Relaxed structures: Pb2CoNbO6

In Pb2CoNbO6, every Nb atom was replaced by V, Sb or Ta. Each began in the structure of Pb2CoNbO6, and the atoms and the lattice relaxed within its symmetry.

Pb2CoNbO6 (Fm-3m), relaxed in rSCAN (VASP) (doubtful: the cells may be in different spin or electronic states, so their differences needn't come from the stated change):
{"group": "Fm-3m", "cell": {"a": 7.82}, "sites": [["Co", "4a", 0, 0, 0], ["Nb", "4b", 0, 0, 0.5], ["O", "24e", 0, 0, 0.2442], ["Pb", "8c", 0.25, 0.25, 0.25]]}

Pb2CoNbO6 (Fm-3m), relaxed in mBEEF (VASP) (doubtful: the cells may be in different spin or electronic states, so their differences needn't come from the stated change):
{"group": "Fm-3m", "cell": {"a": 7.834}, "sites": [["Co", "4a", 0, 0, 0], ["Nb", "4b", 0, 0, 0.5], ["O", "24e", 0, 0, 0.247], ["Pb", "8c", 0.25, 0.25, 0.25]]}

Pb2CoSbO6 (Fm-3m), spin-polarized, unstable to distortion according to a learned potential, relaxed in PBEsol (VASP) (doubtful: the cells may be in different spin or electronic states, so their differences needn't come from the stated change):
{"group": "Fm-3m", "cell": {"a": 7.917}, "sites": [["Co", "4a", 0, 0, 0], ["O", "24e", 0, 0, 0.2487], ["Pb", "8c", 0.25, 0.25, 0.25], ["Sb", "4b", 0, 0, 0.5]]}

Pb2CoSbO6 (Fm-3m), spin-polarized, unstable to distortion according to a learned potential, relaxed in rSCAN (VASP) (doubtful: the cells may be in different spin or electronic states, so their differences needn't come from the stated change):
{"group": "Fm-3m", "cell": {"a": 7.913}, "sites": [["Co", "4a", 0, 0, 0], ["O", "24e", 0, 0, 0.2508], ["Pb", "8c", 0.25, 0.25, 0.25], ["Sb", "4b", 0, 0, 0.5]]}

Pb2CoSbO6 (Fm-3m), spin-polarized, unstable to distortion according to a learned potential, relaxed in mBEEF (VASP) (doubtful: the cells may be in different spin or electronic states, so their differences needn't come from the stated change):
{"group": "Fm-3m", "cell": {"a": 7.976}, "sites": [["Co", "4a", 0, 0, 0], ["O", "24e", 0, 0, 0.2521], ["Pb", "8c", 0.25, 0.25, 0.25], ["Sb", "4b", 0, 0, 0.5]]}

Pb2CoVO6 (Fm-3m), held on the lattice of Pb2CoNbO6, spin-polarized, relaxed in r2SCAN (VASP) (doubtful: the cells may be in different spin or electronic states, so their differences needn't come from the stated change):
{"group": "Fm-3m", "cell": {"a": 7.825}, "sites": [["Co", "4a", 0, 0, 0], ["O", "24e", 0, 0, 0.2574], ["Pb", "8c", 0.25, 0.25, 0.25], ["V", "4b", 0, 0, 0.5]]}

Pb2CoVO6 (Fm-3m), held on the lattice of Pb2CoNbO6, spin-polarized, relaxed in PBEsol (VASP) (doubtful):
{"group": "Fm-3m", "cell": {"a": 7.773}, "sites": [["Co", "4a", 0, 0, 0], ["O", "24e", 0, 0, 0.2548], ["Pb", "8c", 0.25, 0.25, 0.25], ["V", "4b", 0, 0, 0.5]]}

Pb2CoVO6 (Fm-3m), held on the lattice of Pb2CoNbO6, spin-polarized, relaxed in mBEEF (VASP) (doubtful: the cells may be in different spin or electronic states, so their differences needn't come from the stated change):
{"group": "Fm-3m", "cell": {"a": 7.834}, "sites": [["Co", "4a", 0, 0, 0], ["O", "24e", 0, 0, 0.258], ["Pb", "8c", 0.25, 0.25, 0.25], ["V", "4b", 0, 0, 0.5]]}
